Relaxed structures: BaZrN2

The outermost plane of Ba on both faces of a (100) film of BaZrN2 was replaced by Ca, Sr or Pb. The film has 20 atoms in its cell. They relaxed, at the in-plane lattice that an earlier step gave it.

A (100) film of BaZrN2, about 10 Å thick, relaxed in PBEsol (GPAW):
20
Lattice="4.1378 0 0 0 8.3198 0 0 0 21.2793" pbc="T T F"
N 2.069 0.098 6.512
Zr 0 0.833 6.554
Ba 0 5.304 6.608
N 0 2.745 6.865
N 2.069 5.603 8.397
N 0 0.044 8.527
Zr 2.069 7.621 8.488
Ba 2.069 2.814 8.596
Zr 0 0.69 10.64
N 0 2.658 10.64
Ba 0 5.394 10.64
N 2.069 8.237 10.64
Ba 2.069 2.814 12.683
N 0 0.044 12.752
Zr 2.069 7.621 12.792
N 2.069 5.603 12.882
N 0 2.745 14.415
Zr 0 0.833 14.725
Ba 0 5.304 14.671
N 2.069 0.098 14.767

A (100) film of BaZrN2, about 10 Å thick, relaxed in r2SCAN (VASP):
20
Lattice="4.1378 0 0 0 8.3198 0 0 0 21.2793" pbc="T T F"
N 2.069 0.065 6.443
Zr 0 0.838 6.497
Ba 0 5.301 6.526
N 0 2.764 6.798
N 2.069 5.593 8.364
N 0 0.065 8.498
Zr 2.069 7.61 8.455
Ba 2.069 2.829 8.56
Zr 0 0.699 10.64
N 0 2.676 10.64
Ba 0 5.386 10.64
N 2.069 8.209 10.64
Ba 2.069 2.829 12.719
N 0 0.065 12.781
Zr 2.069 7.61 12.825
N 2.069 5.593 12.916
N 0 2.764 14.482
N 2.069 0.065 14.836
Zr 0 0.838 14.783
Ba 0 5.301 14.753

A (100) film of BaZrN2, about 10 Å thick, with Ca for the outermost Ba, relaxed in PBEsol (GPAW):
20
Lattice="4.1378 0 0 0 8.3198 0 0 0 21.2597" pbc="T T F"
N 2.069 0.25 6.54
Zr 0 0.92 6.559
N 0 2.832 6.921
Ca 0 5.108 6.991
N 2.069 5.579 8.302
Zr 2.069 7.615 8.425
N 0 0.043 8.512
Ba 2.069 2.775 8.618
Zr 0 0.654 10.63
N 0 2.631 10.63
Ba 0 5.411 10.63
N 2.069 8.167 10.63
Ba 2.069 2.775 12.642
N 0 0.043 12.748
Zr 2.069 7.615 12.835
N 2.069 5.579 12.958
N 0 2.832 14.339
Ca 0 5.108 14.269
N 2.069 0.25 14.72
Zr 0 0.92 14.701

A (100) film of BaZrN2, about 10 Å thick, with Ca for the outermost Ba, relaxed in r2SCAN (VASP):
20
Lattice="4.1378 0 0 0 8.3198 0 0 0 21.2597" pbc="T T F"
N 2.069 0.209 6.468
Zr 0 0.919 6.497
N 0 2.841 6.856
Ca 0 5.124 6.922
N 2.069 5.571 8.274
Zr 2.069 7.607 8.393
N 0 0.061 8.485
Ba 2.069 2.786 8.578
Zr 0 0.665 10.63
N 0 2.652 10.63
Ba 0 5.402 10.63
N 2.069 8.147 10.63
Ba 2.069 2.786 12.682
N 0 0.061 12.775
Zr 2.069 7.607 12.867
N 2.069 5.571 12.986
Ca 0 5.124 14.337
N 0 2.841 14.404
N 2.069 0.209 14.792
Zr 0 0.919 14.763

A (100) film of BaZrN2, about 10 Å thick, with Sr for the outermost Ba, relaxed in PBEsol (GPAW):
20
Lattice="4.1378 0 0 0 8.3198 0 0 0 21.2597" pbc="T T F"
N 2.069 0.157 6.513
Zr 0 0.869 6.545
Sr 0 5.225 6.813
N 0 2.78 6.876
N 2.069 5.595 8.362
N 0 0.044 8.514
Zr 2.069 7.62 8.457
Ba 2.069 2.793 8.596
Zr 0 0.677 10.63
N 0 2.648 10.63
Ba 0 5.399 10.63
N 2.069 8.213 10.63
N 0 0.044 12.746
Ba 2.069 2.793 12.664
Zr 2.069 7.62 12.803
N 2.069 5.595 12.898
N 0 2.78 14.384
Sr 0 5.225 14.447
N 2.069 0.157 14.747
Zr 0 0.869 14.715

A (100) film of BaZrN2, about 10 Å thick, with Sr for the outermost Ba, relaxed in r2SCAN (VASP):
20
Lattice="4.1378 0 0 0 8.3198 0 0 0 21.2597" pbc="T T F"
N 2.069 0.111 6.439
Zr 0 0.868 6.481
Sr 0 5.245 6.731
N 0 2.791 6.803
N 2.069 5.587 8.329
Zr 2.069 7.611 8.425
N 0 0.065 8.484
Ba 2.069 2.809 8.551
Zr 0 0.687 10.63
N 0 2.667 10.63
Ba 0 5.387 10.63
N 2.069 8.187 10.63
Ba 2.069 2.809 12.709
N 0 0.065 12.776
Zr 2.069 7.611 12.834
N 2.069 5.587 12.931
N 0 2.791 14.456
Sr 0 5.245 14.528
N 2.069 0.111 14.821
Zr 0 0.868 14.778

A (100) film of BaZrN2, about 10 Å thick, with Pb for the outermost Ba, relaxed in PBEsol (GPAW):
20
Lattice="4.1378 0 0 0 8.3198 0 0 0 21.2597" pbc="T T F"
N 2.069 0.303 6.61
Zr 0 0.909 6.616
Pb 0 5.07 6.774
N 0 2.855 6.94
N 2.069 5.526 8.407
Zr 2.069 7.602 8.439
N 0 0.023 8.534
Ba 2.069 2.842 8.641
Zr 0 0.654 10.63
N 0 2.622 10.63
Ba 0 5.401 10.63
N 2.069 8.164 10.63
Ba 2.069 2.842 12.618
N 0 0.023 12.726
Zr 2.069 7.602 12.821
N 2.069 5.526 12.853
N 0 2.855 14.32
Pb 0 5.07 14.485
N 2.069 0.303 14.65
Zr 0 0.909 14.644

A (100) film of BaZrN2, about 10 Å thick, with Pb for the outermost Ba, relaxed in r2SCAN (VASP):
20
Lattice="4.1378 0 0 0 8.3198 0 0 0 21.2597" pbc="T T F"
N 2.069 0.278 6.543
Zr 0 0.911 6.555
Pb 0 5.072 6.689
N 0 2.868 6.883
N 2.069 5.52 8.366
Zr 2.069 7.593 8.403
N 0 0.047 8.506
Ba 2.069 2.845 8.608
Zr 0 0.662 10.63
N 0 2.642 10.63
Ba 0 5.388 10.63
N 2.069 8.141 10.63
Ba 2.069 2.845 12.652
N 0 0.047 12.754
N 2.069 5.52 12.894
Zr 2.069 7.593 12.857
N 0 2.868 14.377
Pb 0 5.072 14.571
N 2.069 0.278 14.717
Zr 0 0.911 14.705
